Computed properties of ScCr2 (P63/mmc)

This crystal was modelled from HfCr2 (P63/mmc) by replacing Hf by Sc.

How was it computed?
Our DFT code relaxed the cell in r2SCAN, with our DFT code's soft PAW datasets, plane waves to 500 eV, Gaussian smearing of 0.1 eV. A copy was also relaxed with PBEsol (our DFT code), the machine-learned potential PET-OMat-S and WC (Quantum ESPRESSO).

Computing times, on virtual CPUs of a shared Intel Xeon (Granite Rapids) server
Method | k-points | One run
r2SCAN (our DFT code) | 7×7×4 | 90 s on 1 CPU
r2SCAN (VASP) | 7×7×4 | not given
PBEsol (our DFT code) | 7×7×4 | 46 s on 1 CPU
WC (Quantum ESPRESSO) | 7×7×4 | not given
SCAN (VASP) | 7×7×4 | not given
PET-OMat-S | n/a | under 1 s on 1 CPU
One run is the wall time to compute the 12-atom cell from scratch, at fixed geometry with those k-points, plus any analysis of its bands, orbitals and charges, which differs between methods.

The properties listed below are for a state with no moment on Cr. The density of states is a broadened average over interpolated bands, and can be 20% or more from the value at the Fermi level itself.

Where are the atoms?
The crystal is hexagonal (P63/mmc). Its primitive cell in POSCAR format:
ScCr2
1.0
5.0459 0 0
-2.5229 4.3698 0
0 0 8.0184
Cr Sc
8 4
Direct
0.1692 0.3384 0.75
0.1692 0.8308 0.75
0.3384 0.1692 0.25
0.8308 0.6616 0.25
0.6616 0.8308 0.75
0 0 0
0.8308 0.1692 0.25
0 0 0.5
0.3333 0.6667 0.4378
0.6667 0.3333 0.5622
0.6667 0.3333 0.9378
0.3333 0.6667 0.0622

What does the calculation predict?
Property | Method and value
Formation energy (eV/atom) | r2SCAN gives 0.380, PBEsol gives 0.150, PET-OMat-S gives 0.139, WC gives 0.143
Volume per atom (Å³) | r2SCAN gives 14.73, PBEsol gives 14.34, PET-OMat-S gives 14.86, WC gives 14.36
Bulk modulus (GPa) | PBEsol gives 161, PET-OMat-S gives 130
Density of states within 0.4 eV of E_F (states/eV per atom) | r2SCAN gives 1.34, PBEsol gives 1.36, WC gives 1.36
Highest phonon at Γ (cm⁻¹) | PBEsol gives 308, PET-OMat-S gives 290

It has no band gap in r2SCAN, and the states at the Fermi level are mainly Cr d.

What is known of its stability?
At 0 K, PBEsol finds no imaginary vibration at the zone centre. In r2SCAN it is unstable against its elements.